Relaxed structures: Co2FeAl

In Co2FeAl, every Co atom was replaced by Mn, Ni or Cu. Each began in the structure of Co2FeAl, and the atoms and the lattice relaxed within its symmetry.

Co2FeAl (Fm-3m), spin-polarized, relaxed in PBEsol (GPAW):
{"group": "Fm-3m", "cell": {"a": 5.642}, "sites": [["Al", "4b", 0, 0, 0.5], ["Co", "8c", 0.25, 0.25, 0.25], ["Fe", "4a", 0, 0, 0]]}

Co2FeAl (Fm-3m), spin-polarized, relaxed in AM05 (VASP):
{"group": "Fm-3m", "cell": {"a": 5.62}, "sites": [["Al", "4b", 0, 0, 0.5], ["Co", "8c", 0.25, 0.25, 0.25], ["Fe", "4a", 0, 0, 0]]}

Co2FeAl (Fm-3m), spin-polarized, relaxed in TM (VASP):
{"group": "Fm-3m", "cell": {"a": 5.638}, "sites": [["Al", "4b", 0, 0, 0.5], ["Co", "8c", 0.25, 0.25, 0.25], ["Fe", "4a", 0, 0, 0]]}

Mn2FeAl (Fm-3m), spin-polarized, not the ground state, relaxed in AM05 (VASP):
{"group": "Fm-3m", "cell": {"a": 5.777}, "sites": [["Al", "4b", 0, 0, 0.5], ["Fe", "4a", 0, 0, 0], ["Mn", "8c", 0.25, 0.25, 0.25]]}

Mn2FeAl (Fm-3m), spin-polarized, not the ground state, relaxed in TM (VASP):
{"group": "Fm-3m", "cell": {"a": 5.792}, "sites": [["Al", "4b", 0, 0, 0.5], ["Fe", "4a", 0, 0, 0], ["Mn", "8c", 0.25, 0.25, 0.25]]}

Ni2FeAl (Fm-3m), spin-polarized, unstable to distortion according to a learned potential, relaxed in AM05 (VASP):
{"group": "Fm-3m", "cell": {"a": 5.662}, "sites": [["Al", "4b", 0, 0, 0.5], ["Fe", "4a", 0, 0, 0], ["Ni", "8c", 0.25, 0.25, 0.25]]}

Ni2FeAl (Fm-3m), spin-polarized, unstable to distortion according to a learned potential, relaxed in TM (VASP):
{"group": "Fm-3m", "cell": {"a": 5.672}, "sites": [["Al", "4b", 0, 0, 0.5], ["Fe", "4a", 0, 0, 0], ["Ni", "8c", 0.25, 0.25, 0.25]]}

Cu2FeAl (Fm-3m), spin-polarized, not the ground state, relaxed in AM05 (VASP):
{"group": "Fm-3m", "cell": {"a": 5.778}, "sites": [["Al", "4b", 0, 0, 0.5], ["Cu", "8c", 0.25, 0.25, 0.25], ["Fe", "4a", 0, 0, 0]]}

Cu2FeAl (Fm-3m), spin-polarized, not the ground state, relaxed in TM (VASP):
{"group": "Fm-3m", "cell": {"a": 5.785}, "sites": [["Al", "4b", 0, 0, 0.5], ["Cu", "8c", 0.25, 0.25, 0.25], ["Fe", "4a", 0, 0, 0]]}
